Relaxed structures: Zn2OS

Biaxial strain was applied to Zn2OS in the (100) plane. Positive strain is tensile. The atoms and the rest of the lattice relaxed, so that the only stress is the imposed one.

Zn2OS (I-42d), relaxed in PBEsol (Quantum ESPRESSO):
{"group": "I-42d", "cell": {"a": 4.941, "c": 9.853}, "sites": [["O", "4a", 0, 0, 0], ["S", "4b", 0, 0, 0.5], ["Zn", "8d", 0.1959, 0.75, 0.125]]}

Zn2OS (I-42d), relaxed in BEEF-vdW (VASP):
{"group": "I-42d", "cell": {"a": 5.06, "c": 10.059}, "sites": [["O", "4a", 0, 0, 0], ["S", "4b", 0, 0, 0.5], ["Zn", "8d", 0.1979, 0.75, 0.125]]}

Zn2OS (I-42d), -1.2% biaxial strain in the (100) plane, relaxed in r2SCAN (VASP):
{"group": "I2_12_12_1", "cell": {"a": 4.902, "b": 5.043, "c": 9.803}, "sites": [["O", "4c", 0, 0.25, 0.6246], ["S", "4c", 0, 0.25, 0.1256], ["Zn", "4a", 0.1937, 0.5, 0.75], ["Zn", "4b", 0.25, 0.0527, 0.5]]}

Zn2OS (I-42d), -1.2% biaxial strain in the (100) plane, relaxed in PBEsol (Quantum ESPRESSO):
{"group": "I2_12_12_1", "cell": {"a": 4.882, "b": 5.024, "c": 9.735}, "sites": [["O", "4c", 0, 0.25, 0.6247], ["S", "4c", 0, 0.25, 0.1254], ["Zn", "4a", 0.1945, 0.5, 0.75], ["Zn", "4b", 0.25, 0.0524, 0.5]]}

Zn2OS (I-42d), -1.2% biaxial strain in the (100) plane, relaxed in BEEF-vdW (VASP):
{"group": "I2_12_12_1", "cell": {"a": 4.999, "b": 5.139, "c": 9.938}, "sites": [["O", "4c", 0, 0.25, 0.6247], ["S", "4c", 0, 0.25, 0.1254], ["Zn", "4a", 0.1968, 0.5, 0.75], ["Zn", "4b", 0.25, 0.0507, 0.5]]}

Zn2OS (I-42d), -2.4% biaxial strain in the (100) plane, relaxed in r2SCAN (VASP):
{"group": "I2_12_12_1", "cell": {"a": 4.843, "b": 5.121, "c": 9.684}, "sites": [["O", "4c", 0, 0.25, 0.6243], ["S", "4c", 0, 0.25, 0.126], ["Zn", "4a", 0.1925, 0.5, 0.75], ["Zn", "4b", 0.25, 0.0515, 0.5]]}

Zn2OS (I-42d), -2.4% biaxial strain in the (100) plane, relaxed in PBEsol (Quantum ESPRESSO):
{"group": "I2_12_12_1", "cell": {"a": 4.822, "b": 5.105, "c": 9.616}, "sites": [["O", "4c", 0, 0.25, 0.6243], ["S", "4c", 0, 0.25, 0.1259], ["Zn", "4a", 0.1931, 0.5, 0.75], ["Zn", "4b", 0.25, 0.0508, 0.5]]}

Zn2OS (I-42d), -2.4% biaxial strain in the (100) plane, relaxed in BEEF-vdW (VASP):
{"group": "I2_12_12_1", "cell": {"a": 4.939, "b": 5.216, "c": 9.817}, "sites": [["O", "4c", 0, 0.25, 0.6244], ["S", "4c", 0, 0.25, 0.1257], ["Zn", "4a", 0.1959, 0.5, 0.75], ["Zn", "4b", 0.25, 0.0495, 0.5]]}

Zn2OS (I-42d), -3.6% biaxial strain in the (100) plane, relaxed in r2SCAN (VASP):
{"group": "I2_12_12_1", "cell": {"a": 4.783, "b": 5.201, "c": 9.565}, "sites": [["O", "4c", 0, 0.25, 0.6238], ["S", "4c", 0, 0.25, 0.1267], ["Zn", "4a", 0.1902, 0.5, 0.75], ["Zn", "4b", 0.25, 0.0495, 0.5]]}

Zn2OS (I-42d), -3.6% biaxial strain in the (100) plane, relaxed in PBEsol (Quantum ESPRESSO):
{"group": "I2_12_12_1", "cell": {"a": 4.763, "b": 5.184, "c": 9.498}, "sites": [["O", "4c", 0, 0.25, 0.6239], ["S", "4c", 0, 0.25, 0.1265], ["Zn", "4a", 0.1915, 0.5, 0.75], ["Zn", "4b", 0.25, 0.0492, 0.5]]}

Zn2OS (I-42d), -3.6% biaxial strain in the (100) plane, relaxed in BEEF-vdW (VASP):
{"group": "I2_12_12_1", "cell": {"a": 4.878, "b": 5.292, "c": 9.696}, "sites": [["O", "4c", 0, 0.25, 0.6241], ["S", "4c", 0, 0.25, 0.1261], ["Zn", "4a", 0.1949, 0.5, 0.75], ["Zn", "4b", 0.25, 0.0486, 0.5]]}

Zn2OS (I-42d), -3.6% biaxial strain in the (100) plane, other dimensions held, relaxed in r2SCAN (VASP):
{"group": "I2_12_12_1", "cell": {"a": 4.783, "b": 4.962, "c": 9.565}, "sites": [["O", "4c", 0, 0.25, 0.6244], ["S", "4c", 0, 0.25, 0.1258], ["Zn", "4a", 0.1925, 0.5, 0.75], ["Zn", "4b", 0.25, 0.0523, 0.5]]}

Zn2OS (I-42d), -3.6% biaxial strain in the (100) plane, other dimensions held, relaxed in PBEsol (Quantum ESPRESSO):
{"group": "I2_12_12_1", "cell": {"a": 4.763, "b": 4.941, "c": 9.498}, "sites": [["O", "4c", 0, 0.25, 0.6244], ["S", "4c", 0, 0.25, 0.1258], ["Zn", "4a", 0.1932, 0.5, 0.75], ["Zn", "4b", 0.25, 0.0517, 0.5]]}

Zn2OS (I-42d), -3.6% biaxial strain in the (100) plane, other dimensions held, relaxed in BEEF-vdW (VASP):
{"group": "I2_12_12_1", "cell": {"a": 4.878, "b": 5.06, "c": 9.696}, "sites": [["O", "4c", 0, 0.25, 0.6246], ["S", "4c", 0, 0.25, 0.1255], ["Zn", "4a", 0.1958, 0.5, 0.75], ["Zn", "4b", 0.25, 0.0506, 0.5]]}
